Computed properties of KRhS2 (R3m)

KRhS2 was derived from CsIrS2 (R3m) by replacing Ir by Rh, then replacing Cs by K.

The geometry is from r2SCAN (our DFT code, 500 eV cutoff) under symmetry constraints. Values from the hybrid HSE06 (our DFT code), PBEsol (our DFT code) and the hybrid HSEsol+SOC (our DFT code) follow a separate relaxation.

Computing times, on virtual CPUs of a shared AMD EPYC server
Method | k-points | One run
r2SCAN (our DFT code) | 9×9×9 | 36 s on 1 CPU
PBEsol (our DFT code) | 9×9×9 | 24 s on 1 CPU
r2SCAN+rVV10 (VASP) | 9×9×9 | not given
HSE06 (our DFT code) | 4×4×4 | 29 s on 1 CPU
HSEsol+SOC (our DFT code) | 4×4×4 | 1.7 min on 2 CPUs
RPA@r2SCAN (VASP) | n/a | not given
PBEsol+DMFT (w2dynamics) | 10×10×10 | not given
One run is the wall time to compute the 4-atom cell from scratch, at fixed geometry with those k-points, plus any analysis of its bands, orbitals and charges, which differs between methods. Semilocal runs correct the energies, forces and stresses of HSE06 (our DFT code) and HSEsol+SOC (our DFT code) for a coarse k-mesh, and a single run's time leaves them out. The RPA's time for a cell covers about twenty starts of its program, on the primitive cell and several k-meshes, which count as one run. DMFT's k-points and times are for primitive cells, which can have fewer atoms, and one run covers its bands and all the iterations of its loop.

The formation energy's elemental references include the S8 molecule. HSEsol is HSE06's screened hybrid on PBEsol in place of PBE. The HSE06 k-mesh is coarse, which can put its gap about 0.1 eV off.

data_KRhS2
_symmetry_space_group_name_H-M 'R3m'
_symmetry_Int_Tables_number 160
_cell_length_a 3.665
_cell_length_b 3.665
_cell_length_c 20.729
_cell_angle_alpha 90
_cell_angle_beta 90
_cell_angle_gamma 120
loop_
_atom_site_label
_atom_site_fract_x
_atom_site_fract_y
_atom_site_fract_z
S1 0 0 0.5592
S2 0 0 0.7805
K1 0 0 0.0009
Rh1 0 0 0.1703

Property | Method and value
Band gap (eV) | r2SCAN gives 1.31, HSE06 gives 2.23, PBEsol gives 0.96, HSEsol+SOC gives 2.18
Formation energy (eV/atom) | r2SCAN gives −0.957, HSE06 gives −0.969, PBEsol gives −0.840
Volume per atom (Å³) | r2SCAN gives 20.10, HSE06 gives 19.96, PBEsol gives 19.56, HSEsol+SOC gives 19.38
Bulk modulus (GPa) | r2SCAN gives 72, PBEsol gives 71
Harmonic-mean electron mass (m_e) | r2SCAN gives 0.453, HSE06 gives 0.420, PBEsol gives 0.417, HSEsol+SOC gives 0.406
Harmonic-mean hole mass (m_e) | r2SCAN gives 1.37, HSE06 gives 1.35, PBEsol gives 1.35, HSEsol+SOC gives 1.31

In r2SCAN the gap is indirect; the valence edge is mainly Rh d and S p; the conduction edge is mainly Rh d and S p. Dynamical mean-field theory (PBEsol+DMFT in w2dynamics; U = 4.5 eV and J = 0.67 eV on Rh d; a static U of 3 eV on S p) describes the paramagnet at 600 K. Such results depend on U and J, and a gap is typically 0.6 eV off. The paramagnet is an insulator, whose states are 49% Rh d just below the gap and 47% just above. It has a gap of about 1.5 eV and no large unscreened d moment.

At 0 K, PBEsol finds no imaginary vibration at the zone centre. The RPA's numerical error is about 5 meV per atom in a crystal with a clear gap and 15 in one without, or at times three times that, so it doesn't resolve smaller differences. In RPA@r2SCAN (VASP), at the r2SCAN geometry, this crystal's formation energy from the elements is −0.962 eV/atom.